Relaxed structures: Ti3RhZn2

In Ti3RhZn2, every Rh atom was replaced by Cu, Pt or Au. Each began in the structure of Ti3RhZn2, and the atoms and the lattice relaxed within its symmetry.

Ti3RhZn2 (P4mm), relaxed in LDA (VASP):
{"group": "P4mm", "cell": {"a": 3.09, "c": 9.085}, "sites": [["Rh", "1b", 0.5, 0.5, 0.8543], ["Ti", "1a", 0, 0, 0.001], ["Ti", "1a", 0, 0, 0.3434], ["Ti", "1b", 0.5, 0.5, 0.5249], ["Zn", "1a", 0, 0, 0.6945], ["Zn", "1b", 0.5, 0.5, 0.1728]]}

Ti3RhZn2 (P4mm), relaxed in vdW-DF3-opt1 (Quantum ESPRESSO):
{"group": "P4mm", "cell": {"a": 3.127, "c": 9.154}, "sites": [["Rh", "1b", 0.5, 0.5, 0.8546], ["Ti", "1a", 0, 0, 0.0005], ["Ti", "1a", 0, 0, 0.3436], ["Ti", "1b", 0.5, 0.5, 0.5252], ["Zn", "1a", 0, 0, 0.6941], ["Zn", "1b", 0.5, 0.5, 0.1729]]}

Ti3RhZn2 (P4mm), relaxed in HSE03 (our DFT code):
{"group": "P4mm", "cell": {"a": 3.131, "c": 9.362}, "sites": [["Rh", "1b", 0.5, 0.5, 0.8579], ["Ti", "1a", 0, 0, 0.3432], ["Ti", "1a", 0, 0, 0.9985], ["Ti", "1b", 0.5, 0.5, 0.5232], ["Zn", "1a", 0, 0, 0.6974], ["Zn", "1b", 0.5, 0.5, 0.1706]]}

Ti3CuZn2 (P4mm), spin-polarized, relaxed in LDA (VASP):
{"group": "P4mm", "cell": {"a": 2.755, "c": 11.149}, "sites": [["Cu", "1b", 0.5, 0.5, 0.8426], ["Ti", "1a", 0, 0, 0.0024], ["Ti", "1a", 0, 0, 0.3465], ["Ti", "1b", 0.5, 0.5, 0.5255], ["Zn", "1a", 0, 0, 0.7034], ["Zn", "1b", 0.5, 0.5, 0.1705]]}

Ti3PtZn2 (P4mm), relaxed in LDA (VASP):
{"group": "P4mm", "cell": {"a": 3.187, "c": 8.733}, "sites": [["Pt", "1b", 0.5, 0.5, 0.8521], ["Ti", "1a", 0, 0, 0.0043], ["Ti", "1a", 0, 0, 0.3435], ["Ti", "1b", 0.5, 0.5, 0.5247], ["Zn", "1a", 0, 0, 0.6883], ["Zn", "1b", 0.5, 0.5, 0.178]]}

Ti3PtZn2 (P4mm), relaxed in r2SCAN (our DFT code):
{"group": "P4mm", "cell": {"a": 3.227, "c": 8.946}, "sites": [["Pt", "1b", 0.5, 0.5, 0.8526], ["Ti", "1a", 0, 0, 0.0019], ["Ti", "1a", 0, 0, 0.3433], ["Ti", "1b", 0.5, 0.5, 0.5263], ["Zn", "1a", 0, 0, 0.69], ["Zn", "1b", 0.5, 0.5, 0.1768]]}

Ti3PtZn2 (P4mm), relaxed in HSE06 (our DFT code):
{"group": "P4mm", "cell": {"a": 3.216, "c": 9.031}, "sites": [["Pt", "1b", 0.5, 0.5, 0.8542], ["Ti", "1a", 0, 0, 0.0012], ["Ti", "1a", 0, 0, 0.3439], ["Ti", "1b", 0.5, 0.5, 0.525], ["Zn", "1a", 0, 0, 0.6915], ["Zn", "1b", 0.5, 0.5, 0.1751]]}

Ti3PtZn2 (P4mm), relaxed in HSE03 (our DFT code):
{"group": "P4mm", "cell": {"a": 3.22, "c": 9.033}, "sites": [["Pt", "1b", 0.5, 0.5, 0.8543], ["Ti", "1a", 0, 0, 0.0012], ["Ti", "1a", 0, 0, 0.3439], ["Ti", "1b", 0.5, 0.5, 0.525], ["Zn", "1a", 0, 0, 0.6913], ["Zn", "1b", 0.5, 0.5, 0.1753]]}

Ti3AuZn2 (P4mm), relaxed in LDA (VASP):
{"group": "P4mm", "cell": {"a": 3.174, "c": 8.983}, "sites": [["Au", "1b", 0.5, 0.5, 0.8453], ["Ti", "1a", 0, 0, 0.0134], ["Ti", "1a", 0, 0, 0.3435], ["Ti", "1b", 0.5, 0.5, 0.5211], ["Zn", "1a", 0, 0, 0.6839], ["Zn", "1b", 0.5, 0.5, 0.1837]]}

Ti3AuZn2 (P4mm), relaxed in vdW-DF3-opt1 (Quantum ESPRESSO):
{"group": "P4mm", "cell": {"a": 3.205, "c": 9.092}, "sites": [["Au", "1b", 0.5, 0.5, 0.8455], ["Ti", "1a", 0, 0, 0.0135], ["Ti", "1a", 0, 0, 0.3436], ["Ti", "1b", 0.5, 0.5, 0.5211], ["Zn", "1a", 0, 0, 0.6831], ["Zn", "1b", 0.5, 0.5, 0.184]]}

Ti3AuZn2 (P4mm), relaxed in r2SCAN (our DFT code):
{"group": "P4mm", "cell": {"a": 3.196, "c": 9.323}, "sites": [["Au", "1b", 0.5, 0.5, 0.8443], ["Ti", "1a", 0, 0, 0.0127], ["Ti", "1a", 0, 0, 0.3436], ["Ti", "1b", 0.5, 0.5, 0.5214], ["Zn", "1a", 0, 0, 0.6852], ["Zn", "1b", 0.5, 0.5, 0.1837]]}

Ti3AuZn2 (P4mm), relaxed in HSE06 (our DFT code):
{"group": "P4mm", "cell": {"a": 3.148, "c": 9.661}, "sites": [["Au", "1b", 0.5, 0.5, 0.8446], ["Ti", "1a", 0, 0, 0.0127], ["Ti", "1a", 0, 0, 0.3461], ["Ti", "1b", 0.5, 0.5, 0.5185], ["Zn", "1a", 0, 0, 0.686], ["Zn", "1b", 0.5, 0.5, 0.183]]}

Ti3AuZn2 (P4mm), relaxed in HSE03 (our DFT code):
{"group": "P4mm", "cell": {"a": 3.154, "c": 9.658}, "sites": [["Au", "1b", 0.5, 0.5, 0.8447], ["Ti", "1a", 0, 0, 0.0129], ["Ti", "1a", 0, 0, 0.3458], ["Ti", "1b", 0.5, 0.5, 0.5185], ["Zn", "1a", 0, 0, 0.6859], ["Zn", "1b", 0.5, 0.5, 0.1831]]}
